Relaxed structures: Sn2Ge7Si3

The amount of In in Sn2Ge7Si3 was varied, by putting it in place of one Sn atom (next to 4 Ge) in cells of 36 and 24 atoms. In each cell the atoms and the lattice relaxed.

In substituting for Sn (next to 4 Ge) in Sn2Ge7Si3 (P3m1), 16.7% In, relaxed in PBE (VASP):
{"group": "P31m", "cell": {"a": 7.088, "c": 20.493}, "sites": [["Ge", "1a", 0, 0, 0.3184], ["Ge", "1a", 0, 0, 0.5225], ["Ge", "1a", 0, 0, 0.6452], ["Ge", "1a", 0, 0, 0.9861], ["Ge", "2b", "1/3", "2/3", 0.3193], ["Ge", "2b", "1/3", "2/3", 0.5217], ["Ge", "2b", "1/3", "2/3", 0.6443], ["Ge", "2b", "1/3", "2/3", 0.9849], ["Ge", "3c", 0, 0.6672, 0.3594], ["Ge", "3c", 0, 0.6673, 0.4818], ["Ge", "3c", 0, 0.6722, 0.8002], ["In", "1a", 0, 0, 0.8578], ["Si", "3c", 0, 0.6651, 0.1391], ["Si", "3c", 0, 0.6653, 0.6824], ["Si", "3c", 0, 0.6674, 0.0234], ["Sn", "1a", 0, 0, 0.1872], ["Sn", "2b", "1/3", "2/3", 0.1886], ["Sn", "2b", "1/3", "2/3", 0.8531]]}

In substituting for Sn (next to 4 Ge) in Sn2Ge7Si3 (P3m1), 25% In, spin-polarized, relaxed in PBE (VASP):
24
Lattice="4.0894 0 0 -2.0447 3.5416 0 0 0 41.0323" pbc="T T T"
Ge 0 0 0.24
In 0 0 2.906
Ge 2.045 1.181 4.182
Si 2.045 1.181 6.581
Ge 0 0 7.361
Ge 0 0 9.874
Ge 2.045 1.181 10.694
Ge 2.045 1.181 13.206
Ge 0 0 14.027
Sn 0 0 16.71
Si 2.045 1.181 17.697
Si 2.045 1.181 20.068
Ge 0 0 20.836
Sn 0 0 23.516
Ge 2.045 1.181 24.585
Si 2.045 1.181 27.009
Ge 0 0 27.769
Ge 0 0 30.278
Ge 2.045 1.181 31.097
Ge 2.045 1.181 33.606
Ge 0 0 34.433
Sn 0 0 37.114
Si 2.045 1.181 38.113
Si 2.045 1.181 40.485
